Tetragonal HgGeF6 from first principles

This crystal was modelled from CdGeF6 (P4/mmm; itself made from AlF3 by substitution) by replacing Cd by Hg.

How was it computed?
VASP relaxed the cell in r2SCAN+D3(BJ), with PBE PAW potentials (F, Ge_d, Hg), a 520 eV cutoff, Gaussian smearing of 0.1 eV. A copy was also relaxed with PBE+D3(BJ) (GPAW).

Computing times, on virtual CPUs of a shared server
Method | k-points | One run
r2SCAN+D3(BJ) (VASP) | 10×10×5 | not given
r2SCAN+D3(BJ) (GPAW) | 10×10×5 | 3.9 min on 8 CPUs
PBE+D3(BJ) (GPAW) | 10×10×5 | 3.2 min on 2 CPUs
MS2 (VASP) | 10×10×5 | not given
One run is the wall time to compute the 8-atom cell from scratch, at fixed geometry with those k-points, plus any analysis of its bands, orbitals and charges, which differs between methods.

A machine-learned potential finds that this structure, once disturbed, distorts and gains at least 147 meV per atom. The density of states is a broadened average over interpolated bands, and can be 20% or more from the value at the Fermi level itself.

Where are the atoms?
The crystal is tetragonal (P4/mmm). Its primitive cell in fractional coordinates:
a, b, c = 4.097, 4.097, 8.791 Å; α, β, γ = 90°, 90°, 90°
F 0 0.5 0
F 0.5 0 0
F 0 0 0.3039
F 0 0.5 0.5
F 0.5 0 0.5
F 0 0 0.6961
Ge 0 0 0.5
Hg 0 0 0

What does the calculation predict?
Method | Formation energy (eV/atom) | Volume per atom (Å³) | Density of states at E_F (states/eV per atom)
r2SCAN+D3(BJ) | −1.929 | 18.45 | 0.10
PBE+D3(BJ) | −1.786 | 19.09 | 0.11

It has no band gap in r2SCAN+D3(BJ), and the states at the Fermi level are mainly F p, Hg d and Ge s.

What is known of its stability?
At 0 K, local-orbital LDA in the program SIESTA finds it unstable, with imaginary vibration at the zone centre (down to 189i cm⁻¹).